Orthorhombic AuInF4 from first principles

AuInF4 was built from AuAlF4 (Cmmm; itself made from MnF2 by substitution) by replacing Al by In.

How was it computed?
We optimised the atoms and lattice with plane-wave r2SCAN+D3(BJ) in our DFT code, keeping the symmetry. For comparison we relaxed it with PBE+D3(BJ) (our DFT code) and the machine-learned potential PET-MAD-S 1.6+D3(BJ).

Computing times, on virtual CPUs of a shared Intel Xeon (Granite Rapids) server
Method | k-points | One run
r2SCAN+D3(BJ) (our DFT code) | 5×5×9 | 40 s on 1 CPU
r2SCAN+D3(BJ) (VASP) | 5×5×9 | not given
PBE+D3(BJ) (our DFT code) | 5×5×9 | 31 s on 1 CPU
r2SCAN (our DFT code) | 5×5×9 | 17 s on 1 CPU
PET-MAD-S 1.6+D3(BJ) | n/a | under 1 s on 1 CPU
One run is the wall time to compute the 6-atom cell from scratch, at fixed geometry with those k-points, plus any analysis of its bands, orbitals and charges, which differs between methods.

A machine-learned potential finds that this structure, once disturbed, distorts and gains at least 102 meV per atom.

Where are the atoms?
data_AuInF4
_symmetry_space_group_name_H-M 'Cmmm'
_symmetry_Int_Tables_number 65
_cell_length_a 7.642
_cell_length_b 7.997
_cell_length_c 3.288
_cell_angle_alpha 90
_cell_angle_beta 90
_cell_angle_gamma 90
loop_
_atom_site_label
_atom_site_fract_x
_atom_site_fract_y
_atom_site_fract_z
F1 0.2662 0 0
F2 0 0.167 0.5
In1 0 0 0
Au1 0 0.5 0.5

What does the calculation predict?
Property | r2SCAN+D3(BJ) | PBE+D3(BJ) | PET-MAD-S 1.6+D3(BJ)
Band gap (eV) | 0.30 | 0.00 | n/a
Formation energy (eV/atom) | −1.859 | −1.617 | −1.896
Volume per atom (Å³) | 16.75 | 17.41 | 16.60
Harmonic-mean electron mass (m_e) | 0.549 | n/a | n/a

In r2SCAN+D3(BJ) the gap is direct; the valence edge is mainly Au d; the conduction edge is mainly Au s and In s. In VASP, r2SCAN+D3(BJ) gives a band gap of 0.21 eV.

What is known of its stability?
At 0 K, PBE+D3(BJ) finds it unstable, with imaginary vibration at the zone centre (down to 115i cm⁻¹).